Relaxed structures: HfZrSe4

In HfZrSe4, every Hf atom was replaced by Ti, Sn or Pt. Each began in the structure of HfZrSe4, and the atoms and the lattice relaxed within its symmetry.

TiZrSe4 (P-3m1), relaxed in rev-vdW-DF2 (VASP):
{"group": "P-3m1", "cell": {"a": 3.649, "c": 24.072}, "sites": [["Se", "2d", "1/3", "2/3", 0.1971], ["Se", "2d", "1/3", "2/3", 0.4407], ["Se", "2d", "1/3", "2/3", 0.6834], ["Se", "2d", "1/3", "2/3", 0.9399], ["Ti", "2c", 0, 0, 0.3786], ["Zr", "2c", 0, 0, 0.1285]]}

SnZrSe4 (P-3m1), relaxed in rev-vdW-DF2 (VASP):
{"group": "P-3m1", "cell": {"a": 3.813, "c": 24.564}, "sites": [["Se", "2d", "1/3", "2/3", 0.1884], ["Se", "2d", "1/3", "2/3", 0.4404], ["Se", "2d", "1/3", "2/3", 0.6912], ["Se", "2d", "1/3", "2/3", 0.9398], ["Sn", "2c", 0, 0, 0.3746], ["Zr", "2c", 0, 0, 0.1243]]}

PtZrSe4 (P-3m1), relaxed in rev-vdW-DF2 (VASP):
{"group": "P-3m1", "cell": {"a": 3.762, "c": 22.459}, "sites": [["Pt", "2c", 0, 0, 0.3885], ["Se", "2d", "1/3", "2/3", 0.2081], ["Se", "2d", "1/3", "2/3", 0.446], ["Se", "2d", "1/3", "2/3", 0.6698], ["Se", "2d", "1/3", "2/3", 0.9346], ["Zr", "2c", 0, 0, 0.1363]]}

TiZrSe4 (P-3m1), held on the lattice of HfZrSe4, relaxed in rev-vdW-DF2 (VASP):
{"group": "P-3m1", "cell": {"a": 3.754, "c": 24.597}, "sites": [["Se", "2d", "1/3", "2/3", 0.1944], ["Se", "2d", "1/3", "2/3", 0.4386], ["Se", "2d", "1/3", "2/3", 0.6798], ["Se", "2d", "1/3", "2/3", 0.9362], ["Ti", "2c", 0, 0, 0.3793], ["Zr", "2c", 0, 0, 0.1291]]}
